Computed properties of Sb3Se4 (C2/m)

The starting structure is a calculated one from the Alexandria database (agm002185528).

Method
r2SCAN+D3(BJ): meta-GGA DFT (VASP), gave the structure
BEEF-vdW: plane-wave DFT (VASP), relaxed for itself

Computing times, on virtual CPUs of a shared AMD EPYC server
Method | k-points | One run
r2SCAN+D3(BJ) (VASP) | 10×10×3 | 2.8 min on 4 CPUs
BEEF-vdW (VASP) | 10×10×3 | 2.6 min on 2 CPUs
One run is the wall time to compute the 7-atom cell from scratch, at fixed geometry with those k-points, plus any analysis of its bands, orbitals and charges, which differs between methods.

BEEF-vdW is a GGA with nonlocal correlation for dispersion forces, fitted with surface chemistry in mind. The density of states is a broadened average over interpolated bands, and can be 20% or more from the value at the Fermi level itself. A review of the runs doubts the volume per atom, density of states and formation energy from r2SCAN+D3(BJ) (VASP), as the cell's symmetry or starting geometry may have kept it from a lower structure.

Properties
Method | Formation energy (eV/atom) | Volume per atom (Å³) | Density of states at E_F (states/eV per atom)
r2SCAN+D3(BJ) | −0.178 | 26.76 | 0.28
BEEF-vdW | −0.183 | 30.32 | 0.23

It has no band gap in r2SCAN+D3(BJ), and the states at the Fermi level are mainly Sb p and Se p.

Structure
Monoclinic, C2/m (No. 12), with a = 7.467 Å, b = 3.902 Å, c = 12.951 Å, β = 97.0°
Se 4i (0.135, 0, 0.3931), 4i (0.715, 0, 0.1309)
Sb 2a (0, 0, 0), 4i (0.427, 0, 0.2810)